Relaxed structures: NbS2

In NbS2, one Nb atom in 8 was replaced by Ta or Bi. All runs used one cell of 24 atoms, in which the atoms and the lattice relaxed.

Ta substituting for Nb in NbS2 (P63/mmc), 1 in 8, relaxed in PBE+D3(BJ) (GPAW):
{"group": "P-6m2", "cell": {"a": 6.605, "c": 11.517}, "sites": [["Nb", "1a", 0, 0, 0], ["Nb", "3j", 0.0063, 0.5032, 0], ["Nb", "3k", 0.0088, 0.5044, 0.5], ["S", "2h", "1/3", "2/3", 0.3613], ["S", "2i", "2/3", "1/3", 0.1332], ["S", "6n", 0.166, 0.332, 0.1362], ["S", "6n", 0.3345, 0.1673, 0.3656], ["Ta", "1b", 0, 0, 0.5]]}

Bi substituting for Nb in NbS2 (P63/mmc), 1 in 8, relaxed in PBE+D3(BJ) (GPAW):
{"group": "P-6m2", "cell": {"a": 6.759, "c": 11.492}, "sites": [["Bi", "1b", 0, 0, 0.5], ["Nb", "1a", 0, 0, 0], ["Nb", "3j", 0.01, 0.505, 0], ["Nb", "3k", 0.5065, 0.013, 0.5], ["S", "2h", "1/3", "2/3", 0.3694], ["S", "2i", "2/3", "1/3", 0.1293], ["S", "6n", 0.1658, 0.3316, 0.1347], ["S", "6n", 0.3651, 0.1825, 0.358]]}
